Relaxed structures: Mg4IrRhSn2

One point defect at a time was put into Mg4IrRhSn2: Rh-on-Mg antisite (next to 1 Ir, 4 Mg, 3 Rh and 3 Sn); Sn vacancy (next to 3 Rh); Rh-on-Ir antisite. The perfect cell has 32 atoms. Its lattice was held, and the atoms relaxed.

Mg4IrRhSn2 (P-6m2), relaxed in PBEsol:
{"group": "P-6m2", "cell": {"a": 4.526, "c": 8.558}, "sites": [["Ir", "1f", "2/3", "1/3", 0.5], ["Mg", "2g", 0, 0, 0.3262], ["Mg", "2i", "2/3", "1/3", 0.174], ["Rh", "1a", 0, 0, 0], ["Sn", "1c", "1/3", "2/3", 0], ["Sn", "1d", "1/3", "2/3", 0.5]]}

A neutral Rh-on-Mg antisite (next to 1 Ir, 4 Mg, 3 Rh and 3 Sn) in Mg4IrRhSn2 (P-6m2), 32-atom cell, relaxed in r2SCAN:
{"group": "P3m1", "cell": {"a": 9.071, "c": 8.616}, "sites": [["Ir", "1c", "2/3", "1/3", 0.4797], ["Ir", "3d", 0.1672, 0.3343, 0.4976], ["Mg", "1b", "1/3", "2/3", 0.3325], ["Mg", "1b", "1/3", "2/3", 0.6804], ["Mg", "1c", "2/3", "1/3", 0.1748], ["Mg", "3d", 0.1519, 0.3039, 0.8168], ["Mg", "3d", 0.1751, 0.3502, 0.167], ["Mg", "3d", 0.3095, 0.1547, 0.3328], ["Mg", "3d", 0.3905, 0.1952, 0.6865], ["Rh", "1b", "1/3", "2/3", 0.9983], ["Rh", "1c", "2/3", "1/3", 0.873], ["Rh", "3d", 0.327, 0.1635, 0.0077], ["Sn", "1a", 0, 0, 0.0434], ["Sn", "1a", 0, 0, 0.5435], ["Sn", "3d", 0.0012, 0.5006, 0.4852], ["Sn", "3d", 0.5021, 0.0042, 0.9645]]}

A neutral Rh-on-Mg antisite (next to 1 Ir, 4 Mg, 3 Rh and 3 Sn) in Mg4IrRhSn2 (P-6m2), 32-atom cell, relaxed in PBEsol:
{"group": "P3m1", "cell": {"a": 9.053, "c": 8.558}, "sites": [["Ir", "1a", 0, 0, 0.4835], ["Ir", "3d", 0.5004, 0.0009, 0.498], ["Mg", "1a", 0, 0, 0.1756], ["Mg", "1c", "2/3", "1/3", 0.3318], ["Mg", "1c", "2/3", "1/3", 0.681], ["Mg", "3d", 0.0297, 0.5149, 0.8176], ["Mg", "3d", 0.1396, 0.2793, 0.6862], ["Mg", "3d", 0.179, 0.358, 0.3317], ["Mg", "3d", 0.5089, 0.0178, 0.1673], ["Rh", "1a", 0, 0, 0.8702], ["Rh", "1c", "2/3", "1/3", 0.9984], ["Rh", "3d", 0.1697, 0.3395, 0.0074], ["Sn", "1b", "1/3", "2/3", 0.0442], ["Sn", "1b", "1/3", "2/3", 0.5458], ["Sn", "3d", 0.3285, 0.1643, 0.9638], ["Sn", "3d", 0.3342, 0.1671, 0.4845]]}

A neutral Sn vacancy (next to 3 Rh) in Mg4IrRhSn2 (P-6m2), 32-atom cell, relaxed in r2SCAN:
{"group": "P-6m2", "cell": {"a": 9.071, "c": 8.616}, "sites": [["Ir", "1f", "2/3", "1/3", 0.5], ["Ir", "3k", 0.1661, 0.3322, 0.5], ["Mg", "2h", "1/3", "2/3", 0.3178], ["Mg", "2i", "2/3", "1/3", 0.1702], ["Mg", "6n", 0.1528, 0.3055, 0.1699], ["Mg", "6n", 0.3412, 0.1706, 0.3292], ["Rh", "1c", "1/3", "2/3", 0], ["Rh", "3j", 0.3422, 0.1711, 0], ["Sn", "1b", 0, 0, 0.5], ["Sn", "3j", 0.0061, 0.503, 0], ["Sn", "3k", 0.0031, 0.5015, 0.5]]}

A neutral Sn vacancy (next to 3 Rh) in Mg4IrRhSn2 (P-6m2), 32-atom cell, relaxed in PBEsol:
{"group": "P-6m2", "cell": {"a": 9.053, "c": 8.558}, "sites": [["Ir", "1b", 0, 0, 0.5], ["Ir", "3k", 0.0013, 0.5007, 0.5], ["Mg", "2g", 0, 0, 0.1704], ["Mg", "2i", "2/3", "1/3", 0.3167], ["Mg", "6n", 0.0302, 0.5151, 0.1699], ["Mg", "6n", 0.1624, 0.3248, 0.3284], ["Rh", "1e", "2/3", "1/3", 0], ["Rh", "3j", 0.1624, 0.3247, 0], ["Sn", "1d", "1/3", "2/3", 0.5], ["Sn", "3j", 0.3396, 0.1698, 0], ["Sn", "3k", 0.3366, 0.1683, 0.5]]}

A neutral Rh-on-Ir antisite in Mg4IrRhSn2 (P-6m2), 32-atom cell, relaxed in r2SCAN:
{"group": "P-6m2", "cell": {"a": 9.071, "c": 8.616}, "sites": [["Ir", "3k", 0.1668, 0.3336, 0.5], ["Mg", "2h", "1/3", "2/3", 0.3284], ["Mg", "2i", "2/3", "1/3", 0.1733], ["Mg", "6n", 0.1671, 0.3343, 0.1735], ["Mg", "6n", 0.3317, 0.1658, 0.3265], ["Rh", "1c", "1/3", "2/3", 0], ["Rh", "1f", "2/3", "1/3", 0.5], ["Rh", "3j", 0.3334, 0.1667, 0], ["Sn", "1a", 0, 0, 0], ["Sn", "1b", 0, 0, 0.5], ["Sn", "3j", 0, 0.5, 0], ["Sn", "3k", 0.5009, 0.0018, 0.5]]}

A neutral Rh-on-Ir antisite in Mg4IrRhSn2 (P-6m2), 32-atom cell, relaxed in PBEsol:
{"group": "P-6m2", "cell": {"a": 9.053, "c": 8.558}, "sites": [["Ir", "3k", 0.1668, 0.3337, 0.5], ["Mg", "2h", "1/3", "2/3", 0.3275], ["Mg", "2i", "2/3", "1/3", 0.174], ["Mg", "6n", 0.1671, 0.3342, 0.174], ["Mg", "6n", 0.3317, 0.1659, 0.3257], ["Rh", "1c", "1/3", "2/3", 0], ["Rh", "1f", "2/3", "1/3", 0.5], ["Rh", "3j", 0.3334, 0.1667, 0], ["Sn", "1a", 0, 0, 0], ["Sn", "1b", 0, 0, 0.5], ["Sn", "3j", 0.5, 0, 0], ["Sn", "3k", 0.501, 0.002, 0.5]]}
